Computed properties of Li6S2ClI (P4/mmm)

Li6S2ClI was built from K6O2BrI (P4/mmm; itself made from K3OI by substitution) by replacing K by Na, then replacing Br by Cl, then replacing Na by Li, then replacing O by S.

How was it computed?
The geometry is from PBE (VASP, 520 eV cutoff) under symmetry constraints. Single-point runs followed with the hybrid HSE06@PBE (GPAW). Values from the machine-learned potential MACE-MPA-0 follow a separate relaxation.

Computing times, on virtual CPUs of a shared server
Method | k-points | One run
PBE (VASP) | 6×6×3 | not given
r2SCAN (VASP) | 6×6×3 | not given
HSE06@PBE (GPAW) | 3×3×2 | 84 s on 2 CPUs
MACE-MPA-0 | n/a | 1 s on 1 CPU
One run is the wall time to compute the 10-atom cell from scratch, at fixed geometry with those k-points, plus any analysis of its bands, orbitals and charges, which differs between methods.

A machine-learned potential finds that this structure, once disturbed, distorts and gains at least 49 meV per atom. The HSE06@PBE k-mesh misses a band edge, which was reached by a step of 0.56 eV along the PBE bands. Spin-orbit coupling is left out of the properties listed below, though the crystal holds I. The formation energy's elemental references include the I2 molecule and the S8 molecule.

Where are the atoms?
The crystal is tetragonal (P4/mmm). Its primitive cell in fractional coordinates:
a, b, c = 4.659, 4.659, 9.338 Å; α, β, γ = 90°, 90°, 90°
S 0 0 0.7554
S 0 0 0.2446
Li 0 0 0
Li 0 0.5 0.7642
Li 0.5 0 0.7642
Li 0 0 0.5
Li 0 0.5 0.2358
Li 0.5 0 0.2358
Cl 0.5 0.5 0
I 0.5 0.5 0.5

What does the calculation predict?
Property | Method and value
Band gap (eV) | PBE gives 3.72, HSE06@PBE gives 4.67
Formation energy (eV/atom) | PBE gives −1.327, MACE-MPA-0 gives −1.325
Volume per atom (Å³) | PBE gives 20.27, MACE-MPA-0 gives 20.51
Harmonic-mean hole mass (m_e) | PBE gives 0.94

In PBE the gap is direct; the valence edge is mainly S p and I p.

What is known of its stability?
At 0 K, PBE finds it unstable, with imaginary vibration at the zone centre (down to 128i cm⁻¹).